Relaxed structures: HgGaAlTe4

In HgGaAlTe4, one Al atom in 5 was replaced by Si or Ge. All runs used one cell of 35 atoms, in which the atoms and the lattice relaxed.

HgGaAlTe4 (I-4), relaxed in r2SCAN:
{"group": "I-4", "cell": {"a": 6.213, "c": 11.927}, "sites": [["Al", "2b", 0, 0, 0.5], ["Ga", "2d", 0, 0.5, 0.75], ["Hg", "2a", 0, 0, 0], ["Te", "8g", 0.2263, 0.756, 0.3629]]}

HgGaAlTe4 (I-4), relaxed in r2SCAN+D3(BJ)-ATM:
{"group": "I-4", "cell": {"a": 6.164, "c": 11.876}, "sites": [["Al", "2b", 0, 0, 0.5], ["Ga", "2d", 0, 0.5, 0.75], ["Hg", "2a", 0, 0, 0], ["Te", "8g", 0.2243, 0.7536, 0.3621]]}

Si substituting for Al in HgGaAlTe4 (I-4), 1 in 5, relaxed in r2SCAN:
{"group": "I-4", "cell": {"a": 14.009, "c": 11.792}, "sites": [["Al", "8g", 0.101, 0.7015, 0.9999], ["Ga", "2c", 0, 0.5, 0.25], ["Ga", "8g", 0.0981, 0.2, 0.7488], ["Hg", "2a", 0, 0, 0], ["Hg", "8g", 0.1028, 0.6943, 0.5008], ["Si", "2b", 0, 0, 0.5], ["Te", "8g", 0.0395, 0.3399, 0.1404], ["Te", "8g", 0.0429, 0.858, 0.3676], ["Te", "8g", 0.0583, 0.3582, 0.6365], ["Te", "8g", 0.0589, 0.8437, 0.8618], ["Te", "8g", 0.2419, 0.744, 0.1387]]}

Si substituting for Al in HgGaAlTe4 (I-4), 1 in 5, relaxed in PBEsol:
{"group": "I-4", "cell": {"a": 13.613, "c": 11.853}, "sites": [["Al", "8g", 0.0996, 0.7004, 0.0004], ["Ga", "2c", 0, 0.5, 0.25], ["Ga", "8g", 0.098, 0.2005, 0.7501], ["Hg", "2a", 0, 0, 0], ["Hg", "8g", 0.102, 0.6995, 0.5003], ["Si", "2b", 0, 0, 0.5], ["Te", "8g", 0.0359, 0.8571, 0.3611], ["Te", "8g", 0.045, 0.3358, 0.1421], ["Te", "8g", 0.0548, 0.363, 0.639], ["Te", "8g", 0.0641, 0.8457, 0.86], ["Te", "8g", 0.2379, 0.2563, 0.3585]]}

Si substituting for Al in HgGaAlTe4 (I-4), 1 in 5, relaxed in r2SCAN+D3(BJ)-ATM:
{"group": "I-4", "cell": {"a": 13.804, "c": 11.836}, "sites": [["Al", "8g", 0.1, 0.7007, 0.0003], ["Ga", "2c", 0, 0.5, 0.25], ["Ga", "8g", 0.0981, 0.2001, 0.7497], ["Hg", "2a", 0, 0, 0], ["Hg", "8g", 0.1023, 0.698, 0.501], ["Si", "2b", 0, 0, 0.5], ["Te", "8g", 0.0393, 0.8584, 0.3635], ["Te", "8g", 0.0423, 0.3388, 0.1403], ["Te", "8g", 0.0572, 0.3598, 0.6375], ["Te", "8g", 0.0608, 0.8438, 0.8615], ["Te", "8g", 0.2412, 0.2582, 0.36]]}

Ge substituting for Al in HgGaAlTe4 (I-4), 1 in 5, spin-polarized, relaxed in r2SCAN:
{"group": "I-4", "cell": {"a": 13.908, "c": 11.97}, "sites": [["Al", "8g", 0.1011, 0.6995, 0.9996], ["Ga", "2c", 0, 0.5, 0.25], ["Ga", "8g", 0.1021, 0.2017, 0.7526], ["Ge", "2b", 0, 0, 0.5], ["Hg", "2a", 0, 0, 0], ["Hg", "8g", 0.0989, 0.7009, 0.4964], ["Te", "8g", 0.0414, 0.3419, 0.1368], ["Te", "8g", 0.0416, 0.8527, 0.3533], ["Te", "8g", 0.0567, 0.842, 0.8638], ["Te", "8g", 0.0567, 0.3574, 0.6367], ["Te", "8g", 0.2402, 0.2545, 0.3655]]}

Ge substituting for Al in HgGaAlTe4 (I-4), 1 in 5, spin-polarized, relaxed in PBEsol (doubtful):
{"group": "I-4", "cell": {"a": 13.645, "c": 11.887}, "sites": [["Al", "8g", 0.101, 0.6999, 0.9998], ["Ga", "2c", 0, 0.5, 0.25], ["Ga", "8g", 0.1017, 0.2014, 0.7519], ["Ge", "2b", 0, 0, 0.5], ["Hg", "2a", 0, 0, 0], ["Hg", "8g", 0.0992, 0.7005, 0.4967], ["Te", "8g", 0.0369, 0.8508, 0.3518], ["Te", "8g", 0.0437, 0.3372, 0.1402], ["Te", "8g", 0.0546, 0.3617, 0.639], ["Te", "8g", 0.0609, 0.8446, 0.8609], ["Te", "8g", 0.2367, 0.2526, 0.3625]]}

Ge substituting for Al in HgGaAlTe4 (I-4), 1 in 5, spin-polarized, relaxed in r2SCAN+D3(BJ)-ATM:
{"group": "I-4", "cell": {"a": 13.794, "c": 11.929}, "sites": [["Al", "8g", 0.1011, 0.6994, 0.9997], ["Ga", "2c", 0, 0.5, 0.25], ["Ga", "8g", 0.1021, 0.2019, 0.7528], ["Ge", "2b", 0, 0, 0.5], ["Hg", "2a", 0, 0, 0], ["Hg", "8g", 0.0987, 0.7014, 0.4965], ["Te", "8g", 0.0401, 0.8524, 0.3524], ["Te", "8g", 0.0421, 0.3408, 0.1374], ["Te", "8g", 0.0561, 0.3587, 0.6375], ["Te", "8g", 0.0579, 0.8424, 0.8632], ["Te", "8g", 0.2387, 0.254, 0.3647]]}
